Relaxed structures: Ga8Te3Se3S2

In Ga8Te3Se3S2, a fraction x of the Ga atoms was replaced by Al. Every composition used one cell of 16 atoms with 8 of these sites, and the atoms and the lattice relaxed.

Ga8Te3Se3S2 (Pm), relaxed in r2SCAN+D3(BJ) (VASP):
{"group": "Pm", "cell": {"a": 6.627, "b": 3.842, "c": 16.293, "beta": 90.73}, "sites": [["Ga", "1a", 0.497, 0, 0.5716], ["Ga", "1a", 0.5038, 0, 0.4228], ["Ga", "1a", 0.8385, 0, 0.9336], ["Ga", "1a", 0.8472, 0, 0.0823], ["Ga", "1b", 0.3368, 0.5, 0.9335], ["Ga", "1b", 0.3383, 0.5, 0.0823], ["Ga", "1b", 0.9795, 0.5, 0.4228], ["Ga", "1b", 0.9918, 0.5, 0.5724], ["S", "1a", 0.1772, 0, 0.141], ["S", "1a", 0.8227, 0, 0.3633], ["Se", "1a", 0.8309, 0, 0.6425], ["Se", "1b", 0.3298, 0.5, 0.6396], ["Se", "1b", 0.6796, 0.5, 0.1513], ["Te", "1a", 0.1692, 0, 0.8496], ["Te", "1b", 0.3223, 0.5, 0.3409], ["Te", "1b", 0.6687, 0.5, 0.8505]]}

Al2Ga6Te3Se3S2 (Pm), relaxed in PBE+D3(BJ) (GPAW):
{"group": "Pm", "cell": {"a": 6.647, "b": 3.85, "c": 16.15, "beta": 90.89}, "sites": [["Al", "1b", 0.3412, 0.5, 0.9276], ["Al", "1b", 0.9726, 0.5, 0.4159], ["Ga", "1a", 0.4952, 0, 0.4254], ["Ga", "1a", 0.4973, 0, 0.5772], ["Ga", "1a", 0.8401, 0, 0.9337], ["Ga", "1a", 0.8519, 0, 0.0856], ["Ga", "1b", 0.3418, 0.5, 0.0819], ["Ga", "1b", 0.9874, 0.5, 0.5707], ["S", "1a", 0.1825, 0, 0.1457], ["S", "1a", 0.8191, 0, 0.3608], ["Se", "1a", 0.8322, 0, 0.6475], ["Se", "1b", 0.3254, 0.5, 0.6445], ["Se", "1b", 0.6833, 0.5, 0.1559], ["Te", "1a", 0.1691, 0, 0.8443], ["Te", "1b", 0.3208, 0.5, 0.3378], ["Te", "1b", 0.6735, 0.5, 0.8454]]}

Al5Ga3Te3Se3S2 (Pm), relaxed in PBE+D3(BJ) (GPAW):
{"group": "Pm", "cell": {"a": 6.621, "b": 3.827, "c": 16.297, "beta": 90.87}, "sites": [["Al", "1a", 0.4994, 0, 0.5778], ["Al", "1a", 0.844, 0, 0.9255], ["Al", "1b", 0.3434, 0.5, 0.0915], ["Al", "1b", 0.971, 0.5, 0.4157], ["Al", "1b", 0.9866, 0.5, 0.5728], ["Ga", "1a", 0.4995, 0, 0.4248], ["Ga", "1a", 0.8442, 0, 0.0785], ["Ga", "1b", 0.3374, 0.5, 0.9383], ["S", "1a", 0.1811, 0, 0.1432], ["S", "1a", 0.8202, 0, 0.3579], ["Se", "1a", 0.8323, 0, 0.6469], ["Se", "1b", 0.3263, 0.5, 0.6418], ["Se", "1b", 0.6844, 0.5, 0.1552], ["Te", "1a", 0.178, 0, 0.8461], ["Te", "1b", 0.3212, 0.5, 0.3382], ["Te", "1b", 0.6644, 0.5, 0.8458]]}

Al7GaTe3Se3S2 (Pm), relaxed in PBE+D3(BJ) (GPAW):
{"group": "Pm", "cell": {"a": 6.596, "b": 3.819, "c": 16.405, "beta": 90.89}, "sites": [["Al", "1a", 0.498, 0, 0.5773], ["Al", "1a", 0.8418, 0, 0.9306], ["Al", "1a", 0.8525, 0, 0.0863], ["Al", "1b", 0.3401, 0.5, 0.931], ["Al", "1b", 0.3423, 0.5, 0.0868], ["Al", "1b", 0.9702, 0.5, 0.4163], ["Al", "1b", 0.9857, 0.5, 0.5724], ["Ga", "1a", 0.4976, 0, 0.4253], ["S", "1a", 0.1823, 0, 0.1441], ["S", "1a", 0.8189, 0, 0.3586], ["Se", "1a", 0.8312, 0, 0.6461], ["Se", "1b", 0.3254, 0.5, 0.6414], ["Se", "1b", 0.6845, 0.5, 0.1554], ["Te", "1a", 0.172, 0, 0.8445], ["Te", "1b", 0.32, 0.5, 0.3386], ["Te", "1b", 0.6708, 0.5, 0.8452]]}

Al8Te3Se3S2 (Pm), relaxed in r2SCAN+D3(BJ) (VASP):
{"group": "Pm", "cell": {"a": 6.608, "b": 3.826, "c": 16.717, "beta": 90.79}, "sites": [["Al", "1a", 0.4962, 0, 0.5743], ["Al", "1a", 0.5052, 0, 0.4212], ["Al", "1a", 0.8407, 0, 0.932], ["Al", "1a", 0.8512, 0, 0.0852], ["Al", "1b", 0.3386, 0.5, 0.9321], ["Al", "1b", 0.3396, 0.5, 0.0854], ["Al", "1b", 0.9729, 0.5, 0.4206], ["Al", "1b", 0.9887, 0.5, 0.5743], ["S", "1a", 0.1803, 0, 0.1405], ["S", "1a", 0.8213, 0, 0.3634], ["Se", "1a", 0.8296, 0, 0.6422], ["Se", "1b", 0.3274, 0.5, 0.6384], ["Se", "1b", 0.682, 0.5, 0.1509], ["Te", "1a", 0.1709, 0, 0.8487], ["Te", "1b", 0.3189, 0.5, 0.3411], ["Te", "1b", 0.6701, 0.5, 0.8497]]}
